Magnetic moments of MgCoNi (Amm2)

The starting structure is Materials Project mp-1222071.

Method
VASP relaxed the atoms and the lattice in PBE, with PBE PAW potentials (Mg, Co, Ni_pv), a 520 eV cutoff, Gaussian smearing of 0.1 eV and 4×6×6 k-points along the computed cell's own vectors. The spins are collinear and spin–orbit coupling is left out, so no moment has an orbital part. An atom's moment is the part within a sphere round it, so the atoms' moments needn't add up to the cell's. In a test, such moments on V to Ni lay typically 0.2 to 0.4 μB from measured ordered moments. In a test, a search of spin orders like the one below ended with antiparallel spins for three in four known antiferromagnets, and with parallel ones for seven in eight ferromagnets.

Computing times, on virtual CPUs of a shared server
Method | k-points | Work | Runs | Total CPU time
PBE (VASP) | 4×6×6 | 1 cell of 12 atoms, relaxed | 6 | 13 h
A total includes any relaxation, mostly from another method's geometry, and further runs for band edges, spin states, other properties or references, whose cells and meshes can differ.

The PBE formation energy is against the pure elements, each relaxed by the same method, and has no fitted corrections. In a test on known compounds, such values lay typically 0.05 eV per atom from measured enthalpies, and over 0.18 in one case of ten. It doesn't show whether the crystal is stable against other compounds.

Results
Net spin moment of the 12-atom cell: PBE gives 6.60 μB
Formation energy: PBE gives −0.125 eV/atom
Volume: PBE gives 13.16 Å³ per atom

In PBE the state given has parallel spins, and no gap or one of under 0.1 eV. Its spins started with sizes of 2.5 μB on Co and 1.5 μB on Ni. The crystal was first relaxed from a start with parallel spins, and two other patterns of signs were then tried at that geometry. The first state is the one given. The nearest other had antiparallel spins that cancel, and lay 2 meV per atom of Co or Ni above it. So small a difference leaves the true order open. The relaxation kept the symmetry of the atoms and their starting spins. Any distortions of under 0.02 Å were then averaged out.

Structure
The crystal is orthorhombic, Amm2 (No. 38), with a = 7.748 Å, b = 4.807 Å, c = 8.480 Å. These and the sites are of the conventional cell, and the computed one has 12 atoms.

Element | Site | Position | Spin moment in PBE (μB)
Mg | 4c | 0.1878, 0, 0.6672 | −0.02
Mg | 4c | 0.3147, 0, 0.3324 | −0.02
Co | 4c | 0.2455, 0, 0.9942 | 1.41
Co | 4d | 0, 0.2402, 0.4212 | 1.42
Ni | 2a | 0, 0, 0.1753 | 0.41
Ni | 4e | 1/2, 0.2537, 0.0832 | 0.32
Ni | 2b | 1/2, 0, 0.8292 | 0.35